Relaxed structures: Ge3Si3N8

In Ge3Si3N8, one Ge atom in 6 (site 3 of 3) was replaced by Al or Bi. All runs used one cell of 28 atoms, in which the atoms and the lattice relaxed.

Ge3Si3N8 (Pm), relaxed in PBE (GPAW):
{"group": "Pm", "cell": {"a": 7.902, "b": 3.029, "c": 7.931, "beta": 119.83}, "sites": [["Ge", "1a", 0.2391, 0, 0.4146], ["Ge", "1b", 0.4047, 0.5, 0.1688], ["Ge", "1b", 0.8241, 0.5, 0.2279], ["N", "1a", 0.3166, 0, 0.0168], ["N", "1a", 0.3368, 0, 0.6797], ["N", "1a", 0.703, 0, 0.6729], ["N", "1a", 0.972, 0, 0.2975], ["N", "1b", 0.0281, 0.5, 0.6969], ["N", "1b", 0.3128, 0.5, 0.3408], ["N", "1b", 0.6613, 0.5, 0.9571], ["N", "1b", 0.6703, 0.5, 0.3434], ["Si", "1a", 0.169, 0, 0.7638], ["Si", "1a", 0.5929, 0, 0.8225], ["Si", "1b", 0.7693, 0.5, 0.5974]]}

Al substituting for Ge (site 3 of 3) in Ge3Si3N8 (Pm), 1 in 6, spin-polarized, relaxed in PBE (GPAW):
28
Lattice="6.0509 0 0 0 3.9574 6.8838 -3.0254 -7.92 0" pbc="T T T"
N 1.513 -2.505 0.311
N 4.538 -2.497 0.33
Si -0.014 -2.517 1.229
Si 3.039 -2.517 1.229
Si 0.002 -5.641 1.618
Si 3.023 -5.641 1.618
N -1.513 -6.495 2.073
N 1.513 -6.503 2.059
N 0.01 -3.989 2.208
N 3.016 -3.989 2.208
N 0.005 -1.049 2.261
N 3.021 -1.049 2.261
Si 1.513 -0.224 2.763
Si 4.538 -0.228 2.77
Ge -0.003 -3.749 4.046
Ge 3.028 -3.749 4.046
N -1.513 -2.84 4.525
N 1.513 -2.834 4.52
N 1.513 -0.002 4.527
N 4.538 -0.002 4.512
N -0.012 2.533 4.823
N 3.037 2.533 4.823
Ge 1.513 1.703 5.327
Al 4.538 1.663 5.355
Ge -1.513 -1.424 5.695
Ge 1.513 -1.44 5.715
N -0.004 -1.514 6.758
N 3.029 -1.514 6.758

Bi substituting for Ge (site 3 of 3) in Ge3Si3N8 (Pm), 1 in 6, spin-polarized, relaxed in PBE (GPAW):
28
Lattice="6.1167 0 0 0 4.1403 7.0992 -3.0584 -8.002 -0.1633" pbc="T T T"
N 1.529 -2.379 0.234
N 4.588 -2.152 0.558
Si 0.042 -2.386 1.261
Si 3.016 -2.386 1.261
Si 0.004 -5.604 1.565
Si 3.054 -5.604 1.565
N -1.529 -6.45 1.983
N 1.529 -6.505 1.982
N 0.043 -3.914 2.155
N 3.015 -3.914 2.155
N 0.073 -0.955 2.305
N 2.986 -0.955 2.305
Si 4.588 -0.216 2.717
Si 1.529 -0.089 2.873
Ge 0.01 -3.674 4.005
Ge 3.048 -3.674 4.005
N 4.588 -0.307 4.44
N 1.529 0.087 4.643
N 1.529 -2.855 4.684
N 0.068 2.567 4.661
N 2.99 2.567 4.661
N -1.529 -3.019 4.759
Ge 1.529 1.796 5.427
Bi 4.588 1.538 5.498
Ge -1.529 -1.527 5.82
Ge 1.529 -1.358 5.812
N -0.005 -1.348 6.884
N 3.064 -1.348 6.884
